Trigonal Ga4SeTe5 from first principles

Ga4SeTe5 was modelled from Sb4SeTe5 (R-3m; itself made from Sb2Te3 by substitution) by replacing Sb by Ga.

How was it computed?
rev-vdW-DF2: plane-wave DFT (VASP), gave the structure
r2SCAN+rVV10: meta-GGA DFT (VASP), at the rev-vdW-DF2 geometry

Computing times, on virtual CPUs of a shared server
Method | k-points | One run
rev-vdW-DF2 (VASP) | 9×9×9 | 2.6 min on 8 CPUs
r2SCAN+rVV10 (VASP) | 9×9×9 | 9.8 min on 16 CPUs
One run is the wall time to compute the 10-atom cell from scratch, at fixed geometry with those k-points, plus any analysis of its bands, orbitals and charges, which differs between methods.

A machine-learned potential finds that this structure, once disturbed, distorts and gains at least 49 meV per atom. The density of states is a broadened average over interpolated bands, and can be 20% or more from the value at the Fermi level itself.

Where are the atoms?
data_Ga4SeTe5
_symmetry_space_group_name_H-M 'R-3m'
_symmetry_Int_Tables_number 166
_cell_length_a 4.053
_cell_length_b 4.053
_cell_length_c 54.561
_cell_angle_alpha 90
_cell_angle_beta 90
_cell_angle_gamma 120
loop_
_atom_site_label
_atom_site_fract_x
_atom_site_fract_y
_atom_site_fract_z
Se1 0 0 0
Ga1 0 0 0.3028
Ga2 0 0 0.2004
Te1 0 0 0.3902
Te2 0 0 0.1064
Te3 0 0 0.5

What does the calculation predict?
Property | rev-vdW-DF2 | r2SCAN+rVV10
Formation energy (eV/atom) | −0.196 | n/a
Volume per atom (Å³) | 25.87 | n/a
Density of states at E_F (states/eV per atom) | 0.41 | 0.33

It has no band gap in rev-vdW-DF2, and the states at the Fermi level are mainly Te p. Local-orbital optB88-vdW in the program CP2K has no result, as its relaxation didn't settle in 14 steps.